Relaxed structures: CuBiH4

In CuBiH4 at 4 GPa, every Bi atom was replaced by P or As. Each began in the structure of CuBiH4, and the atoms and the lattice relaxed at 4 GPa within its symmetry.

CuPH4 (Cmmm), at 4 GPa, relaxed in rev-vdW-DF2 (Quantum ESPRESSO):
{"group": "Cmmm", "cell": {"a": 5.792, "b": 5.8, "c": 2.768}, "sites": [["Cu", "2c", 0, 0.5, 0.5], ["H", "4g", 0.2038, 0.5, 0], ["H", "4j", 0, 0.1851, 0.5], ["P", "2a", 0, 0, 0]]}

CuAsH4 (Cmmm), at 4 GPa, relaxed in rev-vdW-DF2 (Quantum ESPRESSO):
{"group": "Cmmm", "cell": {"a": 5.866, "b": 5.898, "c": 2.931}, "sites": [["As", "2a", 0, 0, 0], ["Cu", "2c", 0, 0.5, 0.5], ["H", "4g", 0.1828, 0.5, 0], ["H", "4j", 0, 0.2065, 0.5]]}
